Relaxed structures: In2Ga3P3Sb2

One point defect at a time was put into In2Ga3P3Sb2: P vacancy (next to 4 Ga); Sb-on-Ga antisite (next to 4 P); P-on-Sb antisite (next to 3 Ga and 1 In). The perfect cell has 30 atoms. Its lattice was held, and the atoms relaxed.

In2Ga3P3Sb2 (Cm), relaxed in r2SCAN (VASP):
{"group": "Cm", "cell": {"a": 7.217, "b": 4.167, "c": 17.34, "beta": 97.97}, "sites": [["Ga", "2a", 0.0072, 0, 0.0219], ["Ga", "2a", 0.191, 0, 0.5734], ["Ga", "2a", 0.2991, 0.5, 0.3973], ["In", "2a", 0.0981, 0.5, 0.793], ["In", "2a", 0.4033, 0, 0.21], ["P", "2a", 0.1454, 0, 0.4365], ["P", "2a", 0.2532, 0.5, 0.2597], ["P", "2a", 0.3533, 0, 0.0605], ["Sb", "2a", 0.0434, 0.5, 0.6305], ["Sb", "2a", 0.4561, 0.5, 0.8672]]}

In2Ga3P3Sb2 (Cm), relaxed in PBEsol (VASP):
{"group": "Cm", "cell": {"a": 7.185, "b": 4.148, "c": 17.275, "beta": 97.97}, "sites": [["Ga", "2a", 0.2007, 0, 0.6026], ["Ga", "2a", 0.3092, 0.5, 0.4267], ["Ga", "2a", 0.4928, 0.5, 0.9777], ["In", "2a", 0.0968, 0.5, 0.7902], ["In", "2a", 0.4019, 0, 0.2071], ["P", "2a", 0.1468, 0.5, 0.9397], ["P", "2a", 0.2468, 0, 0.7404], ["P", "2a", 0.3546, 0.5, 0.5639], ["Sb", "2a", 0.0437, 0, 0.1324], ["Sb", "2a", 0.4567, 0, 0.3693]]}

A neutral P vacancy (next to 4 Ga) in In2Ga3P3Sb2 (Cm), 30-atom cell, relaxed in r2SCAN (VASP):
29
Lattice="-6.2499 -3.6084 0 6.2499 -3.6084 0 2.0833 1.2028 17.1723" pbc="T T T"
Ga -2.078 -3.606 0.449
Ga 2.082 -3.618 0.452
Ga 6.241 -3.605 0.452
P -0.002 -4.814 1.147
P 4.163 -4.812 1.147
P 2.082 -1.204 1.132
In 2.079 -1.205 3.742
In -0.001 -4.814 3.755
In 4.164 -4.811 3.755
P -4.167 -2.412 4.619
P -0.004 -2.408 4.619
P 4.161 -2.403 4.619
Ga 2.018 -5.981 7.033
Ga 4.162 -2.478 7.033
Ga 0.057 -2.373 7.034
Ga -2.089 -3.612 7.636
P 2.08 -3.611 7.638
P 6.246 -3.61 7.638
Ga 2.087 -3.608 9.995
Ga 6.253 -3.606 9.995
Sb -0.307 -4.629 10.74
Sb -2.079 -1.56 10.74
Sb 2.395 -1.023 10.741
In 0.01 -4.809 13.519
In 4.174 -4.804 13.519
In 2.088 -1.2 13.524
Sb -4.155 -2.403 14.93
Sb -0.002 -2.406 14.923
Sb 4.174 -2.397 14.93

A neutral P vacancy (next to 4 Ga) in In2Ga3P3Sb2 (Cm), 30-atom cell, relaxed in PBEsol (VASP):
29
Lattice="-6.2222 -3.5924 0 6.2222 -3.5924 0 2.0741 1.1975 17.1086" pbc="T T T"
Ga -2.062 -3.586 0.463
Ga 2.072 -3.602 0.465
Ga 6.213 -3.589 0.465
P 0 -4.795 1.141
P 4.144 -4.787 1.141
P 2.074 -1.197 1.116
In 0.001 -4.794 3.744
In 4.145 -4.787 3.744
In 2.066 -1.202 3.725
P -4.145 -2.407 4.615
P -0.01 -2.401 4.62
P 4.139 -2.387 4.615
Ga 2.006 -5.964 7.023
Ga 4.135 -2.466 7.023
Ga 0.042 -2.37 7.03
P 2.064 -3.604 7.608
P 6.207 -3.595 7.608
Ga -2.093 -3.603 7.744
Ga 2.081 -3.593 9.96
Ga 6.225 -3.586 9.96
Sb 2.442 -0.985 10.627
Sb -0.341 -4.583 10.666
Sb -2.066 -1.596 10.666
In 0.004 -4.781 13.447
In -2.065 -1.199 13.447
In 2.098 -1.184 13.415
Sb -4.14 -2.397 14.868
Sb 0.021 -2.383 14.857
Sb 4.151 -2.387 14.868

A neutral Sb-on-Ga antisite (next to 4 P) in In2Ga3P3Sb2 (Cm), 30-atom cell, relaxed in r2SCAN (VASP):
30
Lattice="-6.2499 -3.6084 0 6.2499 -3.6084 0 2.0833 1.2028 17.1723" pbc="T T T"
Ga -2.084 -3.613 0.348
Ga 2.079 -3.607 0.348
Ga -0.005 -0.003 0.382
P 0.01 -4.816 1.035
P -2.101 -1.213 1.035
P 2.084 -1.192 1.035
In 0 -4.81 3.603
In -2.089 -1.206 3.603
In 2.085 -1.203 3.603
P -0.001 -2.404 4.426
P 4.168 -2.407 4.426
P -4.17 -2.408 4.538
Ga 0.005 -2.404 6.774
Ga 4.171 -2.402 6.774
Sb -4.167 -2.406 7.126
P -1.8 -3.767 7.494
P 2.088 -3.283 7.494
P -0.279 -0.161 7.494
Ga -2.019 -3.639 9.832
Ga 2.089 -3.538 9.832
Ga -0.057 -0.033 9.833
Sb 0.047 -4.834 10.807
Sb -2.123 -1.226 10.817
Sb 2.087 -1.151 10.807
In 0.017 -4.824 13.608
In -2.105 -1.215 13.623
In 2.08 -1.182 13.608
Sb -4.174 -2.41 14.915
Sb 0.002 -2.411 14.861
Sb 4.163 -2.401 14.861

A neutral Sb-on-Ga antisite (next to 4 P) in In2Ga3P3Sb2 (Cm), 30-atom cell, relaxed in PBEsol (VASP):
30
Lattice="-6.2222 -3.5924 0 6.2222 -3.5924 0 2.0741 1.1975 17.1086" pbc="T T T"
Ga -2.073 -3.599 0.367
Ga 2.069 -3.588 0.367
Ga -0.011 -0.006 0.406
P 0.013 -4.795 1.036
P -2.095 -1.21 1.038
P 2.077 -1.183 1.036
In 0.013 -4.794 3.595
In -2.092 -1.208 3.597
In 2.077 -1.184 3.595
P 0.001 -2.392 4.397
P 4.151 -2.396 4.397
P -4.151 -2.397 4.552
Ga 0.003 -2.393 6.735
Ga 4.151 -2.393 6.735
Sb -4.15 -2.396 7.149
P -1.799 -3.746 7.449
P 2.078 -3.278 7.449
P -0.273 -0.157 7.453
Ga -2.012 -3.62 9.78
Ga 2.081 -3.525 9.78
Ga -0.063 -0.036 9.785
Sb 0.048 -4.814 10.754
Sb -2.119 -1.223 10.778
Sb 2.078 -1.144 10.754
In 0.021 -4.803 13.539
In 2.073 -1.173 13.539
In -2.097 -1.211 13.57
Sb 0.009 -2.401 14.815
Sb 4.147 -2.384 14.815
Sb -4.159 -2.401 14.873

A neutral P-on-Sb antisite (next to 3 Ga and 1 In) in In2Ga3P3Sb2 (Cm), 30-atom cell, relaxed in r2SCAN (VASP):
30
Lattice="-6.2499 -3.6084 0 6.2499 -3.6084 0 2.0833 1.2028 17.1723" pbc="T T T"
Ga -2.061 -3.596 0.336
Ga 2.064 -3.594 0.336
Ga 0.003 -0.024 0.336
P 0.002 -4.823 1.018
P 4.158 -4.804 1.018
P 2.095 -1.196 1.028
In 0 -4.816 3.603
In 4.163 -4.809 3.603
In 2.088 -1.2 3.62
P 2.084 -6.007 4.488
P -0.006 -2.409 4.477
P 4.173 -2.409 4.488
Ga -4.167 -2.408 6.865
Ga 0 -2.405 6.857
Ga 4.164 -2.405 6.865
P -2.103 -3.62 7.558
P 2.082 -3.586 7.558
P 0.019 -0.013 7.558
Ga -2.22 -3.687 9.93
Ga 2.082 -3.449 9.929
Ga 0.138 -0.081 9.929
Sb 0.001 -4.812 10.841
Sb 4.166 -4.81 10.841
P 2.084 -1.203 10.754
In 2.081 -1.204 13.347
In 0 -4.813 13.636
In 4.165 -4.811 13.636
Sb -4.167 -2.484 14.83
Sb 0.065 -2.368 14.829
Sb 4.098 -2.366 14.83

A neutral P-on-Sb antisite (next to 3 Ga and 1 In) in In2Ga3P3Sb2 (Cm), 30-atom cell, relaxed in PBEsol (VASP):
30
Lattice="-6.2222 -3.5924 0 6.2222 -3.5924 0 2.0741 1.1975 17.1086" pbc="T T T"
Ga -2.053 -3.58 0.341
Ga 2.052 -3.578 0.341
Ga 0.001 -0.026 0.341
P 0 -4.804 1.012
P 4.136 -4.783 1.012
P 2.086 -1.191 1.024
In 0 -4.796 3.587
In 4.143 -4.787 3.587
In 2.08 -1.194 3.605
P 2.075 -5.979 4.471
P -0.006 -2.398 4.457
P 4.155 -2.398 4.471
Ga -4.149 -2.395 6.843
Ga -0.001 -2.395 6.833
Ga 4.147 -2.395 6.843
P -2.092 -3.603 7.525
P 2.073 -3.571 7.525
P 0.018 -0.012 7.525
Ga -2.21 -3.671 9.892
Ga 2.074 -3.433 9.891
Ga 0.138 -0.08 9.891
P 2.075 -1.197 10.711
Sb 0.001 -4.791 10.805
Sb 4.148 -4.788 10.805
In 2.073 -1.198 13.284
In 0 -4.791 13.588
In 4.147 -4.789 13.588
Sb -4.148 -2.482 14.78
Sb 0.072 -2.353 14.779
Sb 4.073 -2.351 14.78
